Computed properties of RbLaMn4As4 (C2/m)

The starting structure is that of BaNi2As2 (I4/mmm), with Ba replaced by equal parts of Rb and La and Ni replaced by Mn in one ordered arrangement.

We optimised the atoms and lattice with plane-wave PBE in Quantum ESPRESSO, keeping the symmetry. For comparison we relaxed it with the machine-learned potential MACE-MPA-0.

Computing times, on virtual CPUs of a shared server
Method | k-points | One run
PBE (Quantum ESPRESSO) | 8×8×4 | 10 min on 16 CPUs
MACE-MPA-0 | n/a | under 1 s on 1 CPU
One run is the wall time to compute the 10-atom cell from scratch, at fixed geometry with those k-points, plus any analysis of its bands, orbitals and charges, which differs between methods.

The density of states is a broadened average over interpolated bands, and can be 20% or more from the value at the Fermi level itself. The orbitals' densities at the program's own Fermi level add up to more than the PBE density of states. Two such values in three are over 10% too low, and some by half. The formation energy's elemental references include antiferromagnetic fcc Mn. Bulk RbLaMn4As4 was computed with one antiparallel order, which can lower its symmetry. At its relaxed geometry under PBE, the parallel order ends about 275 meV per magnetic atom higher, and no other order was tried.

data_RbLaMn4As4
_symmetry_space_group_name_H-M 'C2/m'
_symmetry_Int_Tables_number 12
_cell_length_a 13.643
_cell_length_b 4.042
_cell_length_c 8.102
_cell_angle_alpha 90
_cell_angle_beta 106.65
_cell_angle_gamma 90
loop_
_atom_site_label
_atom_site_fract_x
_atom_site_fract_y
_atom_site_fract_z
Mn1 0.2572 0 0.3716
Mn2 0.7584 0 0.1205
As1 0.369 0 0.1657
As2 0.6446 0 0.3077
Rb1 0 0 0.5
La1 0 0 0

Property | Method and value
Formation energy (eV/atom) | PBE gives −0.540, MACE-MPA-0 gives −0.486
Volume per atom (Å³) | PBE gives 21.40, MACE-MPA-0 gives 19.58
Bulk modulus (GPa) | MACE-MPA-0 gives 63
Density of states at E_F (states/eV per atom) | PBE gives 0.23

It has no band gap in PBE.

At 0 K, MACE-MPA-0 finds no imaginary vibration in a supercell of 80 atoms.